Crystal record: Sc6Ru3Zn3BC2 (C2/m)

Sc6Ru3Zn3BC2 was built from Sc2FeZnC (P4/mmm) by replacing 33.3% of the C by B in an ordered pattern, then replacing Fe by Ru.

VASP relaxed the cell in r2SCAN, with PBE PAW potentials (B, C, Sc_sv, Zn, Ru_pv), a 520 eV cutoff, Gaussian smearing of 0.1 eV. A copy was also relaxed with PBEsol (VASP).

Computing times, on virtual CPUs of a shared Intel Xeon server
Method | k-points | One run
r2SCAN (VASP) | 6×6×5 | 5.9 min on 16 CPUs
PBEsol (VASP) | 6×6×5 | 2.7 min on 8 CPUs
One run is the wall time to compute the 15-atom cell from scratch, at fixed geometry with those k-points, plus any analysis of its bands, orbitals and charges, which differs between methods.

The formation energy's elemental references include diamond-cubic C. The density of states is a broadened average over interpolated bands, and can be 20% or more from the value at the Fermi level itself.

The crystal is monoclinic (C2/m). Its primitive cell in POSCAR format:
Sc6Ru3Zn3BC2
1.0
4.5582 -0.0107 3.8892
-0.0107 4.5582 3.8892
-4.5697 -4.5697 3.9158
B C Sc Ru Zn
1 2 6 3 3
Direct
0.1667 0.1667 0.1667
0.5006 0.5006 0.5021
0.8327 0.8327 0.8312
0.9817 0.4922 0.9875
0.3516 0.8411 0.3459
0.6667 0.1667 0.6667
0.4922 0.9817 0.9875
0.8411 0.3516 0.3459
0.1667 0.6667 0.6667
0.9944 0.9944 0.0047
0.339 0.339 0.3286
0.6667 0.6667 0.6667
0.1667 0.1667 0.6667
0.4848 0.4848 0.0217
0.8485 0.8485 0.3116

Property | Method and value
Formation energy (eV/atom) | r2SCAN gives −0.502, PBEsol gives −0.421
Volume per atom (Å³) | r2SCAN gives 16.25, PBEsol gives 15.83
Density of states within 0.4 eV of E_F (states/eV per atom) | r2SCAN gives 0.31, PBEsol gives 0.37

It has no band gap in r2SCAN, and the states at the Fermi level are mainly Sc d and Ru d. r2SCAN in the program GPAW has no result, as it didn't converge within the allowed steps. PBEsol in the program GPAW has no result, as it didn't converge within the allowed steps.

At 0 K, the machine-learned potential PET-OMat-S finds it unstable, with imaginary vibration at the zone centre (down to 42i cm⁻¹).